Lu5YO9 (P31m)

Lu5YO9 was modelled from La5YO9 (P31m; itself made from La2O3 by substitution) by replacing La by Lu.

We optimised the atoms and lattice with plane-wave HSE06 in our DFT code, keeping the symmetry. For comparison we relaxed it with r2SCAN (our DFT code) and the machine-learned potential SevenNet-0.

Computing times, on virtual CPUs of a shared AMD EPYC server
Method | k-points | One run
HSE06 (our DFT code) | 5×5×5 | 84 s on 6 CPUs
r2SCAN (our DFT code) | 5×5×5 | 87 s on 1 CPU
r2SCAN+D3(BJ) (our DFT code) | 5×5×5 | 1.7 min on 2 CPUs
OFR2 (VASP) | 5×5×5 | not given
r2SCAN0 (our DFT code) | 3×3×3 | 2.3 min on 2 CPUs
SevenNet-0 | n/a | under 1 s on 1 CPU
One run is the wall time to compute the 15-atom cell from scratch, at fixed geometry with those k-points, plus any analysis of its bands, orbitals and charges, which differs between methods. Semilocal runs correct the energies, forces and stresses of r2SCAN0 (our DFT code) for a coarse k-mesh, and a single run's time leaves them out.

For the thermal conductivity, force constants were fitted to randomly displaced supercells, with k-meshes of their own, for the phonons' Boltzmann equation with three-phonon, four-phonon and isotope scattering. The crystal is perfect, ordered and at its 0 K volume, and conduction and scattering by electrons are left out. With r2SCAN or PBEsol, half of about 90 measured crystals came within a fifth and nine in ten within a factor of 2, not counting the softest and most anharmonic, for which no value is given. Heat that tunnels between modes is added, by Wigner's formula. Where vibrations are sensitive to thermal motion, as here, PBEsol has typically come out a sixth too low. A random alloy can conduct several times less than an ordered one, and tens of times less if its masses differ widely.

Trigonal, P31m (No. 157), with a = 6.214 Å, c = 5.788 Å
O 3c (0, 0.6642, 0.645), 2b (1/3, 2/3, 0.354), 3c (0, 0.3375, 0.000), 1a (0, 0, 0.348)
Y 1a (0, 0, 0.754)
Lu 3c (0, 0.6649, 0.252), 2b (1/3, 2/3, 0.751)

Band gap (eV): HSE06 gives 5.58, r2SCAN gives 4.64
Formation energy (eV/atom): HSE06 gives −3.613, r2SCAN gives −3.795, SevenNet-0 gives −3.620
Volume per atom (Å³): HSE06 gives 12.90, r2SCAN gives 12.82, SevenNet-0 gives 12.89
Mean lattice thermal conductivity at 300 K (W/(m K)): r2SCAN gives 3.33

In HSE06 the gap is direct.

At 0 K, PBEsol in our DFT code finds no imaginary vibration at the zone centre.